Crystal record: BaMgAu2Zn (F222)

BaMgAu2Zn was modelled from BaMgAu2Zn (I-4m2) by rearranging the Mg and Zn atoms into a pattern of space group F222.

Method
We optimised the atoms and lattice with plane-wave r2SCAN in VASP, keeping the symmetry. For comparison we relaxed it with PBEsol (VASP) and the machine-learned potential PET-OMat-S.

Computing times, on virtual CPUs of a shared Intel Xeon server
Method | k-points | One run
r2SCAN (VASP) | 6×6×6 | 17 min on 16 CPUs
PBEsol (VASP) | 6×6×6 | 3.1 min on 16 CPUs
PET-OMat-S | n/a | under 1 s on 1 CPU
One run is the wall time to compute the 15-atom cell from scratch, at fixed geometry with those k-points, plus any analysis of its bands, orbitals and charges, which differs between methods.

The density of states is a broadened average over interpolated bands, and can be 20% or more from the value at the Fermi level itself. The k-mesh alone can make changes of about 3% in the density of states, so its trend here is hardly resolved.

Structure
{"space_group": "F222 (No. 22)", "abc_angstrom": [6.194, 12.315, 18.805], "angles": [90, 90, 90], "sites": [["Mg", "8h", 0.25, 0.25, 0.0809], ["Zn", "4d", 0.25, 0.25, 0.75], ["Zn", "8h", 0.25, 0.25, 0.5817], ["Mg", "4c", 0.25, 0.25, 0.25], ["Ba", "4a", 0, 0, 0], ["Ba", "8g", 0, 0, 0.3327], ["Au", "16k", 0.0057, 0.1247, 0.8341], ["Au", "8f", 0, 0.38, 0]]}

Stability
At 0 K, PET-OMat-S finds no imaginary vibration in a supercell of 60 atoms. In r2SCAN another ordering, of space group F222, lies 2 meV/atom lower.

Properties
Property | Method and value
Formation energy (eV/atom) | r2SCAN gives −0.607, PBEsol gives −0.541, PET-OMat-S gives −0.581
Volume per atom (Å³) | r2SCAN gives 23.91, PBEsol gives 23.12, PET-OMat-S gives 24.80
Bulk modulus (GPa) | PET-OMat-S gives 47
Density of states within 0.4 eV of E_F (states/eV per atom) | r2SCAN gives 0.45, PBEsol gives 0.47

It has no band gap in r2SCAN.